Relaxed structures: Ag2BrCl3

Sheets with different numbers of layers were taken from layered Ag2BrCl3, stacked as in the bulk. Each sheet stands free in vacuum, and its atoms and in-plane lattice relaxed.

Ag2BrCl3 (Pm), relaxed in rVV10 (our DFT code):
{"group": "Pm", "cell": {"a": 6.636, "b": 3.691, "c": 6.76, "beta": 113.69}, "sites": [["Ag", "1a", 0.9984, 0, 0.998], ["Ag", "1b", 0.5078, 0.5, 0.4991], ["Br", "1a", 0.2324, 0, 0.5111], ["Cl", "1a", 0.7628, 0, 0.4952], ["Cl", "1b", 0.2594, 0.5, 0.0009], ["Cl", "1b", 0.7386, 0.5, 0.9972]]}

Ag2BrCl3 (Pm), relaxed in r2SCAN+D4 (our DFT code):
{"group": "Pm", "cell": {"a": 6.662, "b": 3.621, "c": 6.824, "beta": 114.54}, "sites": [["Ag", "1a", 0.9988, 0, 0.9969], ["Ag", "1b", 0.507, 0.5, 0.5], ["Br", "1a", 0.2365, 0, 0.5091], ["Cl", "1a", 0.7578, 0, 0.4977], ["Cl", "1b", 0.2551, 0.5, 0.0037], ["Cl", "1b", 0.7444, 0.5, 0.9941]]}

Ag2BrCl3 (Pm), relaxed in LDA (CP2K):
{"group": "Pm", "cell": {"a": 6.455, "b": 3.598, "c": 6.499, "beta": 114.41}, "sites": [["Ag", "1a", 0.9988, 0, 0.9988], ["Ag", "1b", 0.5082, 0.5, 0.4987], ["Br", "1a", 0.231, 0, 0.5087], ["Cl", "1a", 0.7635, 0, 0.4977], ["Cl", "1b", 0.26, 0.5, 0.0029], ["Cl", "1b", 0.7381, 0.5, 0.9947]]}

A sheet of Ag2BrCl3 (Pm), 1 layer, relaxed in r2SCAN+D3(BJ) (our DFT code):
6
Lattice="3.5567 0 0 0 7.2416 0 0 0 16.0634" pbc="T T F"
Br 0 2.749 6.431
Cl 1.778 6.355 6.656
Ag 1.778 3.633 8.066
Ag 0 7.219 8.128
Cl 1.778 0.909 9.548
Cl 0 4.485 9.539

A sheet of Ag2BrCl3 (Pm), 1 layer, relaxed in rVV10 (our DFT code):
6
Lattice="3.6188 0 0 0 7.2912 0 0 0 16.0634" pbc="T T F"
Br 0 2.757 6.404
Cl 1.809 6.392 6.628
Ag 1.809 3.656 8.073
Ag 0 7.268 8.126
Cl 1.809 0.924 9.57
Cl 0 4.526 9.566

A sheet of Ag2BrCl3 (Pm), 1 layer, relaxed in r2SCAN+D4 (our DFT code):
6
Lattice="3.5609 0 0 0 7.2674 0 0 0 16.0634" pbc="T T F"
Br 0 2.758 6.436
Cl 1.78 6.376 6.66
Ag 1.78 3.647 8.066
Ag 0 7.244 8.127
Cl 1.78 0.913 9.542
Cl 0 4.502 9.535

A sheet of Ag2BrCl3 (Pm), 1 layer, relaxed in LDA (CP2K):
6
Lattice="3.5093 0 0 0 7.0118 0 0 0 16.0634" pbc="T T F"
Br 0 2.596 6.47
Cl 1.755 6.09 6.684
Ag 1.755 3.515 8.084
Ag 0 6.989 8.116
Cl 1.755 0.945 9.497
Cl 0 4.41 9.515

A sheet of Ag2BrCl3 (Pm), 2 layers, relaxed in r2SCAN+D3(BJ) (our DFT code):
12
Lattice="3.6109 0 0 0 7.2283 0 0 0 21.6706" pbc="T T F"
Br 0 2.833 6.45
Cl 1.805 6.438 6.693
Ag 1.805 3.728 8.049
Ag 0 0.108 8.112
Cl 1.805 1.022 9.547
Cl 0 4.575 9.536
Br 0 6.135 12.108
Cl 1.805 2.509 12.223
Ag 0 3.364 13.696
Ag 1.805 7.037 13.72
Cl 0 0.672 15.141
Cl 1.805 4.275 15.099

A sheet of Ag2BrCl3 (Pm), 2 layers, relaxed in rVV10 (our DFT code):
12
Lattice="3.6786 0 0 0 7.2756 0 0 0 21.6706" pbc="T T F"
Br 0 2.857 6.417
Cl 1.839 6.493 6.666
Ag 1.839 3.778 8.036
Ag 0 0.141 8.099
Cl 1.839 1.054 9.58
Cl 0 4.629 9.56
Br 0 6.149 12.085
Cl 1.839 2.499 12.191
Ag 0 3.36 13.704
Ag 1.839 7.055 13.742
Cl 1.839 4.293 15.123
Cl 0 0.668 15.171

A sheet of Ag2BrCl3 (Pm), 2 layers, relaxed in r2SCAN+D4 (our DFT code):
12
Lattice="3.6151 0 0 0 7.2577 0 0 0 21.6706" pbc="T T F"
Br 0 2.857 6.447
Cl 1.808 6.477 6.691
Ag 1.808 3.757 8.041
Ag 0 0.122 8.105
Cl 1.808 1.034 9.54
Cl 0 4.601 9.527
Br 0 6.151 12.114
Cl 1.808 2.511 12.234
Ag 0 3.365 13.705
Ag 1.808 7.053 13.726
Cl 0 0.662 15.142
Cl 1.808 4.281 15.103

A sheet of Ag2BrCl3 (Pm), 2 layers, relaxed in LDA (CP2K):
12
Lattice="3.5871 0 0 0 6.9957 0 0 0 21.6706" pbc="T T F"
Br 0 2.634 6.589
Cl 1.794 6.142 6.845
Ag 1.794 3.58 8.14
Ag 0 0.089 8.201
Cl 1.794 0.997 9.627
Cl 0 4.43 9.603
Br 0 5.929 12.05
Cl 1.794 2.414 12.134
Ag 0 3.284 13.584
Ag 1.794 6.839 13.657
Cl 1.794 4.227 14.937
Cl 0 0.758 15.009

A sheet of Ag2BrCl3 (Pm), 3 layers, relaxed in r2SCAN+D3(BJ) (our DFT code):
18
Lattice="3.6002 0 0 0 7.2467 0 0 0 27.2777" pbc="T T F"
Br 0 2.845 6.378
Cl 1.8 6.459 6.633
Ag 1.8 3.736 7.987
Ag 0 0.106 8.064
Cl 1.8 1.037 9.482
Cl 0 4.582 9.464
Br 0 6.24 12.105
Cl 1.8 2.606 12.25
Ag 0 3.496 13.693
Ag 1.8 7.153 13.701
Cl 1.8 4.414 15.118
Cl 0 0.772 15.151
Br 0 2.424 17.789
Cl 1.8 6.011 17.885
Ag 0 6.879 19.345
Ag 1.8 3.322 19.396
Cl 1.8 0.542 20.759
Cl 0 4.184 20.827

A sheet of Ag2BrCl3 (Pm), 3 layers, relaxed in rVV10 (our DFT code):
18
Lattice="3.673 0 0 0 7.2903 0 0 0 27.2777" pbc="T T F"
Br 0 2.904 6.334
Cl 1.837 6.551 6.605
Ag 1.837 3.818 7.965
Ag 0 0.172 8.053
Cl 1.837 1.1 9.512
Cl 0 4.662 9.477
Br 0 6.282 12.073
Cl 1.837 2.631 12.219
Ag 0 3.527 13.692
Ag 1.837 7.202 13.702
Cl 0 0.779 15.18
Cl 1.837 4.44 15.157
Br 0 2.381 17.776
Cl 1.837 5.984 17.853
Ag 0 6.854 19.349
Ag 1.837 3.276 19.429
Cl 1.837 0.486 20.782
Cl 0 4.16 20.868

A sheet of Ag2BrCl3 (Pm), 3 layers, relaxed in r2SCAN+D4 (our DFT code):
18
Lattice="3.6047 0 0 0 7.284 0 0 0 27.2777" pbc="T T F"
Br 0 2.852 6.382
Cl 1.802 6.482 6.634
Ag 1.802 3.748 7.986
Ag 0 0.099 8.058
Cl 1.802 1.035 9.472
Cl 0 4.601 9.458
Br 0 6.272 12.109
Cl 1.802 2.619 12.254
Ag 0 3.516 13.691
Ag 1.802 7.192 13.7
Cl 0 0.778 15.147
Cl 1.802 4.438 15.113
Br 0 2.44 17.795
Cl 1.802 6.047 17.896
Ag 1.802 3.346 19.398
Ag 0 6.921 19.351
Cl 1.802 0.553 20.758
Cl 0 4.212 20.824

A sheet of Ag2BrCl3 (Pm), 3 layers, relaxed in LDA (CP2K):
18
Lattice="3.5763 0 0 0 7.0159 0 0 0 27.2777" pbc="T T F"
Br 0 2.586 6.629
Cl 1.788 6.106 6.898
Ag 1.788 3.525 8.193
Ag 0 0.025 8.271
Cl 0 4.382 9.641
Cl 1.788 0.958 9.672
Br 0 5.991 12.141
Cl 1.788 2.48 12.272
Ag 0 3.392 13.682
Ag 1.788 6.928 13.713
Cl 0 0.797 15.122
Cl 1.788 4.312 15.089
Br 0 2.398 17.623
Cl 1.788 5.859 17.681
Ag 0 6.748 19.111
Ag 1.788 3.306 19.222
Cl 1.788 0.667 20.481
Cl 0 4.22 20.586

A sheet of Ag2BrCl3 (Pm), 5 layers, relaxed in r2SCAN+D3(BJ) (our DFT code):
30
Lattice="3.6087 0 0 0 7.2557 0 0 0 38.492" pbc="T T F"
Br 0 2.886 6.353
Cl 1.804 6.508 6.613
Ag 0 0.149 8.035
Ag 1.804 3.779 7.955
Cl 0 4.627 9.431
Cl 1.804 1.079 9.454
Br 0 6.256 12.038
Cl 1.804 2.622 12.185
Ag 0 3.508 13.632
Ag 1.804 7.169 13.633
Cl 1.804 4.436 15.042
Cl 0 0.782 15.068
Br 0 2.511 17.726
Cl 1.804 6.113 17.859
Ag 1.804 3.418 19.316
Ag 0 7.009 19.293
Cl 1.804 0.677 20.71
Cl 0 4.284 20.755
Br 0 6.019 23.406
Cl 1.804 2.362 23.531
Ag 0 3.264 24.957
Ag 1.804 6.931 24.991
Cl 0 0.542 26.441
Cl 1.804 4.176 26.39
Br 0 2.165 29.041
Cl 1.804 5.75 29.121
Ag 1.804 3.064 30.647
Ag 0 6.619 30.579
Cl 1.804 0.272 31.988
Cl 0 3.928 32.07

A sheet of Ag2BrCl3 (Pm), 5 layers, relaxed in rVV10 (our DFT code):
30
Lattice="3.6799 0 0 0 7.3034 0 0 0 38.492" pbc="T T F"
Br 0 2.916 6.329
Cl 1.84 6.571 6.599
Ag 0 0.188 8.037
Ag 1.84 3.835 7.952
Cl 1.84 1.119 9.497
Cl 0 4.687 9.461
Br 0 6.294 12.017
Cl 1.84 2.641 12.162
Ag 0 3.54 13.641
Ag 1.84 7.219 13.647
Cl 0 0.798 15.103
Cl 1.84 4.477 15.083
Br 0 2.521 17.699
Cl 1.84 6.147 17.824
Ag 1.84 3.442 19.321
Ag 0 7.059 19.286
Cl 1.84 0.687 20.738
Cl 0 4.322 20.782
Br 0 6.053 23.372
Cl 1.84 2.371 23.488
Ag 0 3.291 24.939
Ag 1.84 6.98 24.985
Cl 1.84 4.203 26.414
Cl 0 0.551 26.463
Br 0 2.144 29.016
Cl 1.84 5.745 29.075
Ag 0 6.622 30.569
Ag 1.84 3.044 30.666
Cl 1.84 0.243 31.997
Cl 0 3.933 32.096

A sheet of Ag2BrCl3 (Pm), 5 layers, relaxed in r2SCAN+D4 (our DFT code):
30
Lattice="3.6135 0 0 0 7.2981 0 0 0 38.492" pbc="T T F"
Br 0 2.899 6.351
Cl 1.807 6.54 6.608
Ag 1.807 3.8 7.947
Ag 0 0.147 8.022
Cl 1.807 1.079 9.438
Cl 0 4.651 9.418
Br 0 6.288 12.035
Cl 1.807 2.632 12.182
Ag 0 3.524 13.623
Ag 1.807 7.207 13.627
Cl 1.807 4.455 15.028
Cl 0 0.782 15.058
Br 0 2.524 17.73
Cl 1.807 6.146 17.865
Ag 1.807 3.439 19.315
Ag 0 7.049 19.293
Cl 1.807 0.68 20.705
Cl 0 4.309 20.751
Br 0 6.058 23.417
Cl 1.807 2.381 23.545
Ag 0 3.29 24.966
Ag 1.807 6.977 24.996
Cl 0 0.549 26.443
Cl 1.807 4.206 26.394
Br 0 2.179 29.053
Cl 1.807 5.788 29.139
Ag 0 6.662 30.593
Ag 1.807 3.086 30.654
Cl 1.807 0.28 31.994
Cl 0 3.955 32.071

A sheet of Ag2BrCl3 (Pm), 5 layers, relaxed in LDA (CP2K):
30
Lattice="3.5889 0 0 0 7.0104 0 0 0 38.492" pbc="T T F"
Br 0 2.683 6.729
Cl 1.794 6.215 7.015
Ag 1.794 3.623 8.281
Ag 0 0.133 8.383
Cl 0 4.461 9.735
Cl 1.794 1.047 9.791
Br 0 6.004 12.233
Cl 1.794 2.508 12.378
Ag 0 3.395 13.803
Ag 1.794 6.922 13.809
Cl 0 0.78 15.209
Cl 1.794 4.308 15.197
Br 0 2.39 17.753
Cl 1.794 5.875 17.881
Ag 1.794 3.298 19.326
Ag 0 6.775 19.288
Cl 1.794 0.672 20.693
Cl 0 4.162 20.732
Br 0 5.784 23.267
Cl 1.794 2.254 23.377
Ag 0 3.162 24.774
Ag 1.794 6.701 24.832
Cl 0 0.558 26.248
Cl 1.794 4.056 26.198
Br 0 2.102 28.738
Cl 1.794 5.55 28.774
Ag 0 6.426 30.208
Ag 1.794 2.995 30.339
Cl 1.794 0.342 31.574
Cl 0 3.906 31.695
